Relaxed structures: LiSi2N3

Films of LiSi2N3 with (110) faces were cut to different thicknesses. Each has the bulk's composition, and bare surfaces. Indices refer to the conventional cell of the ordered crystal (Cmc21). The in-plane lattice was held at the bulk's, and all atoms relaxed.

The (110) surface of LiSi2N3 (Cmc21), 4.6 Å film, relaxed in LDA (VASP):
12
Lattice="4.753 0 0 0 5.2822 0 0 0 16.0993" pbc="T T F"
Li 2.315 3.423 6.282
N 2.986 1.549 6.543
N 0.421 3.429 6.767
Si 4.541 1.919 6.916
N 0.633 0.748 7.815
Si 2.363 0.926 8.005
Si 4.74 4.421 8.095
N 3.009 4.598 8.284
Si 2.165 3.427 9.184
N 2.797 1.918 9.332
N 0.61 3.798 9.556
Li 4.692 1.923 9.817

The (110) surface of LiSi2N3 (Cmc21), 9.1 Å film, relaxed in LDA (VASP):
24
Lattice="4.753 0 0 0 5.2822 0 0 0 20.6551" pbc="T T F"
N 2.969 1.561 6.519
Li 2.33 3.473 6.457
N 0.42 3.415 6.796
Si 4.524 1.914 6.882
N 0.612 0.746 7.786
Si 2.345 0.945 7.978
Si 4.703 4.435 8.047
N 2.978 4.601 8.279
N 2.708 1.936 9.315
Si 2.327 3.557 9.539
N 0.6 3.882 9.587
Li 0.002 1.806 9.676
Li 2.378 0.932 10.979
N 2.976 4.138 11.068
Si 4.704 4.463 11.117
N 0.332 0.802 11.34
N 0.602 3.419 12.376
Si 2.327 3.585 12.608
Si 4.722 1.793 12.677
N 2.989 1.992 12.869
Si 2.148 0.824 13.773
N 2.797 4.605 13.859
N 0.593 1.177 14.136
Li 4.707 4.547 14.198

The (110) surface of LiSi2N3 (Cmc21), 13.7 Å film, relaxed in LDA (VASP):
36
Lattice="4.753 0 0 0 5.2822 0 0 0 25.2109" pbc="T T F"
N 2.965 1.566 6.529
Li 2.328 3.475 6.454
N 0.417 3.417 6.782
Si 4.523 1.916 6.878
N 0.608 0.748 7.785
Si 2.343 0.944 7.987
Si 4.699 4.435 8.034
N 2.974 4.595 8.269
N 2.699 1.927 9.332
Si 2.324 3.554 9.531
N 0.595 3.882 9.572
Li 0.005 1.794 9.676
Li 2.372 0.944 11.058
N 2.972 4.152 11.053
Si 4.697 4.458 11.098
N 0.341 0.785 11.356
N 0.596 3.412 12.345
Si 4.698 1.807 12.625
Si 2.321 3.604 12.586
N 2.972 1.999 12.866
N 2.718 4.627 13.855
Si 2.32 0.953 14.113
N 0.596 1.259 14.158
Li 4.749 4.467 14.153
Li 2.381 3.617 15.535
N 2.972 1.529 15.639
Si 4.7 1.857 15.679
N 0.323 3.484 15.879
N 0.598 0.816 16.942
Si 2.322 0.976 17.177
Si 4.719 4.467 17.224
N 2.985 4.663 17.426
Si 2.146 3.495 18.333
N 2.794 1.994 18.429
N 0.588 3.845 18.682
Li 4.705 1.936 18.757
